Relaxed structures: Mo3Ru

The amount of Co in Mo3Ru was varied, by putting it in place of one Ru atom in cells of 32 and 16 atoms. In each cell the atoms and the lattice relaxed.

Mo3Ru (Pm-3n), relaxed in HSE12s (our DFT code):
{"group": "Pm-3n", "cell": {"a": 4.917}, "sites": [["Mo", "6c", 0, 0.5, 0.25], ["Ru", "2a", 0, 0, 0]]}

Mo3Ru (Pm-3n), relaxed in HSE06 (our DFT code):
{"group": "Pm-3n", "cell": {"a": 4.928}, "sites": [["Mo", "6c", 0, 0.5, 0.25], ["Ru", "2a", 0, 0, 0]]}

Mo3Ru (Pm-3n), relaxed in vdW-DF-C09 (SIESTA):
{"group": "Pm-3n", "cell": {"a": 4.941}, "sites": [["Mo", "6c", 0, 0.5, 0.25], ["Ru", "2a", 0, 0, 0]]}

Co substituting for Ru in Mo3Ru (Pm-3n), 12.5% Co, spin-polarized, relaxed in r2SCAN (our DFT code):
{"group": "Im-3", "cell": {"a": 9.896}, "sites": [["Co", "2a", 0, 0, 0], ["Mo", "24g", 0, 0.2464, 0.1246], ["Mo", "24g", 0, 0.25, 0.3751], ["Ru", "6b", 0, 0, 0.5], ["Ru", "8c", 0.25, 0.25, 0.25]]}

Co substituting for Ru in Mo3Ru (Pm-3n), 12.5% Co, spin-polarized, relaxed in PBEsol (our DFT code):
{"group": "Im-3", "cell": {"a": 9.835}, "sites": [["Co", "2a", 0, 0, 0], ["Mo", "24g", 0, 0.2464, 0.1245], ["Mo", "24g", 0, 0.2506, 0.375], ["Ru", "6b", 0, 0, 0.5], ["Ru", "8c", 0.25, 0.25, 0.25]]}

Co substituting for Ru in Mo3Ru (Pm-3n), 25% Co, spin-polarized, relaxed in r2SCAN (our DFT code):
{"group": "Fm-3", "cell": {"a": 9.877}, "sites": [["Co", "4a", 0, 0, 0], ["Mo", "48h", 0, 0.2464, 0.1246], ["Ru", "4b", 0, 0, 0.5], ["Ru", "8c", 0.25, 0.25, 0.25]]}

Co substituting for Ru in Mo3Ru (Pm-3n), 25% Co, spin-polarized, relaxed in PBEsol (our DFT code):
{"group": "Fm-3", "cell": {"a": 9.809}, "sites": [["Co", "4a", 0, 0, 0], ["Mo", "48h", 0, 0.2462, 0.1246], ["Ru", "4b", 0, 0, 0.5], ["Ru", "8c", 0.25, 0.25, 0.25]]}

Co substituting for Ru in Mo3Ru (Pm-3n), 25% Co, spin-polarized, relaxed in HSE12s (our DFT code):
{"group": "Fm-3", "cell": {"a": 9.826}, "sites": [["Co", "4a", 0, 0, 0], ["Mo", "48h", 0, 0.2474, 0.1253], ["Ru", "4b", 0, 0, 0.5], ["Ru", "8c", 0.25, 0.25, 0.25]]}

Co substituting for Ru in Mo3Ru (Pm-3n), 25% Co, spin-polarized, relaxed in HSE06 (our DFT code) (doubtful):
{"group": "Fm-3", "cell": {"a": 9.835}, "sites": [["Co", "4a", 0, 0, 0], ["Mo", "48h", 0, 0.2464, 0.1249], ["Ru", "4b", 0, 0, 0.5], ["Ru", "8c", 0.25, 0.25, 0.25]]}

Co substituting for Ru in Mo3Ru (Pm-3n), 25% Co, spin-polarized, relaxed in vdW-DF-C09 (SIESTA):
{"group": "Fm-3", "cell": {"a": 9.833}, "sites": [["Co", "4a", 0, 0, 0], ["Mo", "48h", 0, 0.246, 0.1246], ["Ru", "4b", 0, 0, 0.5], ["Ru", "8c", 0.25, 0.25, 0.25]]}
